Relaxed structures: AgBSe2

Films of AgBSe2 with (110) faces were cut to different thicknesses. Each has the bulk's composition, and bare surfaces. Indices refer to the conventional cell of the ordered crystal (I-42d). The in-plane lattice was held at the bulk's, and all atoms relaxed.

AgBSe2 (I-42d), relaxed in HSE06:
{"group": "I-42d", "cell": {"a": 5.775, "c": 9.149}, "sites": [["Ag", "4a", 0, 0, 0], ["B", "4b", 0, 0, 0.5], ["Se", "8d", 0.1681, 0.75, 0.625]]}

AgBSe2 (I-42d), relaxed in r2SCAN+D3(BJ)-ATM:
{"group": "I-42d", "cell": {"a": 5.773, "c": 9.063}, "sites": [["Ag", "4a", 0, 0, 0], ["B", "4b", 0, 0, 0.5], ["Se", "8d", 0.1701, 0.75, 0.625]]}

The (110) surface of AgBSe2 (I-42d), 4.0 Å film, relaxed in HSE06:
8
Lattice="6.1316 0.0801 0 -0.7726 6.0832 0 0 0 15.6166" pbc="T T F"
Se 1.891 4.278 6.094
Se 4.899 0.593 7.098
B 2.29 5.735 7.287
Ag -0.088 3.222 7.393
Ag 2.978 3.262 8.224
B 5.356 5.775 8.33
Se 1.833 0.553 8.518
Se 4.956 4.318 9.523

The (110) surface of AgBSe2 (I-42d), 4.0 Å film, relaxed in PBEsol:
8
Lattice="6.1172 0 0 -0.8499 6.0578 0 0 0 15.6166" pbc="T T F"
Se 1.763 4.202 6.086
Se 4.945 0.523 7.089
B 2.264 5.626 7.325
Ag -0.18 3.28 7.455
Ag 2.879 3.28 8.162
B 5.323 5.626 8.292
Se 1.886 0.523 8.528
Se 4.822 4.202 9.53

The (110) surface of AgBSe2 (I-42d), 4.0 Å film, relaxed in r2SCAN:
8
Lattice="6.1297 0.0932 0 -0.7593 6.0832 0 0 0 15.6166" pbc="T T F"
Se 1.884 4.274 6.072
Se 4.885 0.606 7.106
B 2.293 5.726 7.286
Ag -0.043 3.244 7.45
Ag 3.022 3.291 8.167
B 5.358 5.773 8.331
Se 1.82 0.56 8.511
Se 4.949 4.32 9.545

The (110) surface of AgBSe2 (I-42d), 4.0 Å film, relaxed in r2SCAN+D3(BJ)-ATM:
8
Lattice="6.0979 0.1075 0 -0.7408 6.0537 0 0 0 15.6166" pbc="T T F"
Se 1.879 4.262 6.069
Se 4.867 0.618 7.092
B 2.297 5.71 7.282
Ag -0.04 3.218 7.45
Ag 3.009 3.272 8.167
B 5.346 5.764 8.335
Se 1.818 0.565 8.525
Se 4.928 4.316 9.548

The (110) surface of AgBSe2 (I-42d), 6.0 Å film, relaxed in HSE06:
12
Lattice="6.1316 0.0801 0 -0.7726 6.0832 0 0 0 17.6235" pbc="T T F"
Se 1.983 4.144 6.255
Ag -0.286 2.976 6.936
Se 5.007 0.437 7.065
B 2.35 5.712 7.278
Se 1.903 0.682 8.418
B 6.087 0.119 8.812
Ag 2.335 3.381 8.812
Se 4.948 4.184 9.205
B 0.028 3.043 10.346
Se 5.622 1.144 10.558
Ag 2.372 6.033 10.688
Se 1.531 3.624 11.368

The (110) surface of AgBSe2 (I-42d), 6.0 Å film, relaxed in PBEsol:
12
Lattice="6.1172 0 0 -0.8499 6.0578 0 0 0 17.6235" pbc="T T F"
Se 1.886 4.068 6.286
Se 5.008 0.37 7.065
Ag -0.274 2.901 7.098
B 2.267 5.64 7.327
Se 1.898 0.701 8.415
B 6.073 0.038 8.812
Ag 2.199 3.407 8.812
Se 4.837 4.081 9.209
B -0.003 3.029 10.296
Ag 2.356 5.926 10.526
Se 5.597 1.047 10.559
Se 1.501 3.625 11.337

The (110) surface of AgBSe2 (I-42d), 6.0 Å film, relaxed in r2SCAN:
12
Lattice="6.1297 0.0932 0 -0.7593 6.0832 0 0 0 17.6235" pbc="T T F"
Se 2.002 4.143 6.245
Ag -0.229 2.973 6.997
Se 5.005 0.466 7.055
B 2.363 5.722 7.266
Se 1.902 0.701 8.405
B 6.077 0.139 8.812
Ag 2.309 3.415 8.812
Se 4.94 4.195 9.218
B 0.032 3.041 10.358
Se 5.604 1.155 10.569
Ag 2.394 5.991 10.626
Se 1.545 3.619 11.378

The (110) surface of AgBSe2 (I-42d), 6.0 Å film, relaxed in r2SCAN+D3(BJ)-ATM:
12
Lattice="6.0979 0.1075 0 -0.7408 6.0537 0 0 0 17.6235" pbc="T T F"
Se 2.003 4.121 6.242
Ag -0.231 2.964 6.996
Se 4.981 0.477 7.051
B 2.365 5.699 7.261
Se 1.893 0.704 8.404
B 6.044 0.154 8.812
Ag 2.31 3.401 8.812
Se 4.923 4.189 9.219
B 0.042 3.027 10.363
Se 5.576 1.162 10.572
Ag 2.39 5.978 10.628
Se 1.555 3.605 11.381

The (110) surface of AgBSe2 (I-42d), 8.0 Å film, relaxed in HSE06:
16
Lattice="6.1316 0.0801 0 -0.7726 6.0832 0 0 0 19.6304" pbc="T T F"
Se 1.92 4.349 6.071
Ag -0.136 2.955 6.957
Se 5.066 0.418 7.053
B 2.382 5.739 7.307
Ag 2.555 3.323 8.406
Se 1.979 0.629 8.6
B 6.104 0.096 8.805
Se 5.018 4.144 9.151
Se 5.404 1.102 10.479
B 5.718 3.137 10.825
Se 1.592 3.671 11.031
Ag 2.941 0.281 11.224
B 2.768 2.697 12.323
Se 4.68 3.459 12.578
Ag -0.522 5.997 12.673
Se 2.307 1.307 13.559

The (110) surface of AgBSe2 (I-42d), 8.0 Å film, relaxed in PBEsol:
16
Lattice="6.1172 0 0 -0.8499 6.0578 0 0 0 19.6304" pbc="T T F"
Se 1.808 4.27 6.12
Se 5.075 0.338 7.057
Ag -0.13 2.864 7.112
B 2.313 5.64 7.388
Ag 2.466 3.368 8.443
Se 1.989 0.65 8.633
B 6.099 0.026 8.811
Se 4.933 4.046 9.154
Se 5.358 1.017 10.476
B 5.674 3.055 10.819
Se 1.564 3.679 10.998
Ag 2.891 0.339 11.187
B 2.738 2.611 12.243
Ag -0.555 5.893 12.518
Se 4.65 3.367 12.573
Se 2.233 1.241 13.51

The (110) surface of AgBSe2 (I-42d), 8.0 Å film, relaxed in r2SCAN:
16
Lattice="6.1297 0.0932 0 -0.7593 6.0832 0 0 0 19.6304" pbc="T T F"
Se 1.924 4.346 6.054
Se 5.065 0.437 7.034
Ag -0.08 2.941 7.017
B 2.397 5.734 7.299
Ag 2.538 3.351 8.403
Se 1.982 0.637 8.595
B 6.093 0.111 8.794
Se 5.007 4.154 9.154
Se 5.386 1.112 10.477
B 5.714 3.153 10.836
Se 1.602 3.679 11.035
Ag 2.918 0.309 11.228
B 2.776 2.692 12.332
Se 4.685 3.479 12.597
Ag -0.46 5.982 12.613
Se 2.304 1.304 13.577

The (110) surface of AgBSe2 (I-42d), 8.0 Å film, relaxed in r2SCAN+D3(BJ)-ATM:
16
Lattice="6.0979 0.1075 0 -0.7408 6.0537 0 0 0 19.6304" pbc="T T F"
Se 1.921 4.329 6.053
Se 5.045 0.448 7.029
Ag -0.08 2.926 7.025
B 2.401 5.712 7.298
Ag 2.535 3.334 8.4
Se 1.978 0.64 8.603
B 6.063 0.13 8.793
Se 4.985 4.152 9.159
Se 5.355 1.126 10.471
B 5.693 3.157 10.838
Se 1.608 3.667 11.027
Ag 2.905 0.308 11.23
B 2.772 2.685 12.332
Se 4.675 3.475 12.602
Ag -0.45 5.953 12.606
Se 2.291 1.302 13.577

The (110) surface of AgBSe2 (I-42d), 10.0 Å film, relaxed in HSE06:
20
Lattice="6.1316 0.0801 0 -0.7726 6.0832 0 0 0 21.6373" pbc="T T F"
Se 1.973 4.288 6.059
Ag -0.108 2.945 6.924
Se 5.039 0.43 7.092
B 2.366 5.72 7.267
Ag 2.573 3.357 8.45
Se 1.931 0.664 8.474
B 6.093 0.091 8.836
Se 5.063 4.125 9.131
Se 5.469 1.077 10.571
Ag 3.015 0.084 10.819
B 5.731 3.134 10.819
Se 1.6 3.599 11.066
Se 4.657 3.658 12.506
B 2.663 3.118 12.801
Ag 5.845 0.147 13.187
Se 2.29 1.077 13.164
B 2.703 6.107 14.371
Se 2.182 4.115 14.546
Ag -0.252 2.78 14.713
Se 4.839 0.612 15.578

The (110) surface of AgBSe2 (I-42d), 10.0 Å film, relaxed in PBEsol:
20
Lattice="6.1172 0 0 -0.8499 6.0578 0 0 0 21.6373" pbc="T T F"
Se 1.881 4.23 6.11
Se 5.058 0.371 7.131
Ag -0.071 2.872 7.096
B 2.303 5.638 7.364
Se 1.953 0.683 8.533
Ag 2.488 3.4 8.48
B 6.099 0.025 8.871
Se 4.973 4.031 9.139
Se 5.426 0.992 10.604
Ag 3.014 0.038 10.819
B 5.663 3.054 10.819
Se 1.555 3.575 11.034
Se 4.6 3.602 12.498
B 2.606 3.044 12.766
Se 2.228 1 13.104
Ag 5.729 0.093 13.157
B 2.637 6.023 14.273
Ag -0.221 2.7 14.541
Se 2.119 4.026 14.506
Se 4.824 0.579 15.527

The (110) surface of AgBSe2 (I-42d), 10.0 Å film, relaxed in r2SCAN:
20
Lattice="6.1297 0.0932 0 -0.7593 6.0832 0 0 0 21.6373" pbc="T T F"
Se 1.987 4.295 6.031
Ag -0.034 2.94 6.982
Se 5.039 0.459 7.08
B 2.385 5.72 7.257
Ag 2.557 3.388 8.434
Se 1.938 0.673 8.469
B 6.087 0.107 8.828
Se 5.053 4.134 9.125
Se 5.464 1.086 10.579
Ag 3.014 0.091 10.819
B 5.73 3.152 10.819
Se 1.609 3.609 11.058
Se 4.664 3.687 12.512
B 2.665 3.129 12.81
Ag 5.815 0.178 13.203
Se 2.287 1.076 13.168
B 2.722 6.108 14.38
Se 2.171 4.117 14.557
Ag -0.231 2.714 14.656
Se 4.838 0.616 15.606

The (110) surface of AgBSe2 (I-42d), 10.0 Å film, relaxed in r2SCAN+D3(BJ)-ATM:
20
Lattice="6.0979 0.1075 0 -0.7408 6.0537 0 0 0 21.6373" pbc="T T F"
Se 1.987 4.275 6.031
Ag -0.032 2.925 6.986
Se 5.017 0.471 7.078
B 2.388 5.699 7.256
Ag 2.551 3.375 8.437
Se 1.93 0.677 8.475
B 6.055 0.124 8.83
Se 5.033 4.127 9.128
Se 5.438 1.094 10.581
Ag 2.999 0.097 10.819
B 5.707 3.152 10.819
Se 1.61 3.597 11.056
Se 4.648 3.684 12.509
B 2.656 3.121 12.807
Ag 5.788 0.192 13.2
Se 2.276 1.075 13.162
B 2.724 6.086 14.381
Se 2.169 4.101 14.559
Ag -0.223 2.706 14.652
Se 4.819 0.626 15.606
